Crystal record: Sr2InBi5 (I4/mmm)

Sr2InBi5 was built from Ca2InBi5 (Fmmm) by replacing Ca by Sr.

Our DFT code relaxed the cell in PBEsol, with our DFT code's soft PAW datasets, plane waves to 420 eV, Gaussian smearing of 0.1 eV. A copy was also relaxed with the hybrid HSE06 (our DFT code), the machine-learned potential PET-OMat-S and r2SCAN (our DFT code).

Computing times, on virtual CPUs of a shared AMD EPYC server
Method | k-points | One run
PBEsol (our DFT code) | 6×6×6 | 39 s on 1 CPU
r2SCAN (our DFT code) | 6×6×6 | 34 s on 1 CPU
HSE06 (our DFT code) | 5×5×5 | 41 s on 6 CPUs
PET-OMat-S | n/a | under 1 s on 1 CPU
One run is the wall time to compute the 8-atom cell from scratch, at fixed geometry with those k-points, plus any analysis of its bands, orbitals and charges, which differs between methods.

PBEsol: This metal's shear constants change too much with the k-mesh or smearing to give. HSE06 tends to make a metal's bands too wide and its moments too large, so a GGA is often nearer to measurement. The density of states is a broadened average over interpolated bands, and can be 20% or more from the value at the Fermi level itself.

The crystal is tetragonal (I4/mmm). Its primitive cell in extended XYZ format, in Å:
8
Lattice="0 4.9694 4.9694 4.9479 0 4.9694 4.9479 4.9694 0" pbc="T T T"
Sr 0 2.485 2.485
Sr 4.948 2.485 2.485
In 0 0 0
Bi 4.948 4.969 4.969
Bi 2.474 0 2.485
Bi 2.474 4.969 2.485
Bi 2.474 2.485 0
Bi 2.474 2.485 4.969

Property | PBEsol | HSE06 | PET-OMat-S | r2SCAN
Formation energy (eV/atom) | −0.481 | −0.458 | −0.416 | −0.473
Volume per atom (Å³) | 30.55 | 31.45 | 32.29 | 31.85
Bulk modulus (GPa) | 45 | 43 | 39 | 42
Density of states at E_F (states/eV per atom) | 0.56 | 0.51 | n/a | 0.55
Highest phonon at Γ (cm⁻¹) | 125 | n/a | 115 | 120

It has no band gap in PBEsol, and the states at the Fermi level are mainly Bi p. It has none in HSE06 either. Local-orbital vdW-DF2 in the program SIESTA disagrees on the volume per atom, giving 36.85 Å³.

At 0 K, PBEsol finds no imaginary vibration at the zone centre, though local-orbital vdW-DF2 in the program SIESTA finds a vibration that is very soft or unstable.